Relaxed structures: K4PbCTe

In K4PbCTe, every K atom was replaced by Na or Cs. Each began in the structure of K4PbCTe, and the atoms and the lattice relaxed within its symmetry.

K4PbCTe (R3m), unstable to distortion according to a learned potential, relaxed in PBE (GPAW):
{"group": "R3m", "cell": {"a": 5.598, "c": 34.321}, "sites": [["C", "3a", 0, 0, 0.5946], ["K", "3a", 0, 0, 0.0977], ["K", "3a", 0, 0, 0.2873], ["K", "3a", 0, 0, 0.6867], ["K", "3a", 0, 0, 0.9132], ["Pb", "3a", 0, 0, 0.5338], ["Te", "3a", 0, 0, 0.3868]]}

K4PbCTe (R3m), unstable to distortion according to a learned potential, relaxed in r2SCAN (VASP):
{"group": "R3m", "cell": {"a": 5.541, "c": 33.877}, "sites": [["C", "3a", 0, 0, 0.4059], ["K", "3a", 0, 0, 0.0841], ["K", "3a", 0, 0, 0.3134], ["K", "3a", 0, 0, 0.7143], ["K", "3a", 0, 0, 0.9005], ["Pb", "3a", 0, 0, 0.4681], ["Te", "3a", 0, 0, 0.6136]]}

K4PbCTe (R3m), unstable to distortion according to a learned potential, relaxed in WC (SIESTA):
{"group": "R3m", "cell": {"a": 5.494, "c": 33.02}, "sites": [["C", "3a", 0, 0, 0.5937], ["K", "3a", 0, 0, 0.1014], ["K", "3a", 0, 0, 0.2857], ["K", "3a", 0, 0, 0.6874], ["K", "3a", 0, 0, 0.914], ["Pb", "3a", 0, 0, 0.5299], ["Te", "3a", 0, 0, 0.3879]]}

Na4PbCTe (R3m), unstable to distortion according to a learned potential, relaxed in WC (SIESTA):
{"group": "R3m", "cell": {"a": 4.893, "c": 30.527}, "sites": [["C", "3a", 0, 0, 0.4012], ["Na", "3a", 0, 0, 0.0727], ["Na", "3a", 0, 0, 0.3177], ["Na", "3a", 0, 0, 0.7157], ["Na", "3a", 0, 0, 0.9071], ["Pb", "3a", 0, 0, 0.4705], ["Te", "3a", 0, 0, 0.615]]}

Cs4PbCTe (R3m), unstable to distortion according to a learned potential, relaxed in r2SCAN (VASP):
{"group": "R3m", "cell": {"a": 6.121, "c": 36.187}, "sites": [["C", "3a", 0, 0, 0.5903], ["Cs", "3a", 0, 0, 0.1055], ["Cs", "3a", 0, 0, 0.2862], ["Cs", "3a", 0, 0, 0.6889], ["Cs", "3a", 0, 0, 0.9081], ["Pb", "3a", 0, 0, 0.5322], ["Te", "3a", 0, 0, 0.3888]]}

Cs4PbCTe (R3m), unstable to distortion according to a learned potential, relaxed in WC (SIESTA):
{"group": "R3m", "cell": {"a": 5.985, "c": 34.815}, "sites": [["C", "3a", 0, 0, 0.5903], ["Cs", "3a", 0, 0, 0.1077], ["Cs", "3a", 0, 0, 0.2855], ["Cs", "3a", 0, 0, 0.6896], ["Cs", "3a", 0, 0, 0.9069], ["Pb", "3a", 0, 0, 0.5299], ["Te", "3a", 0, 0, 0.3902]]}
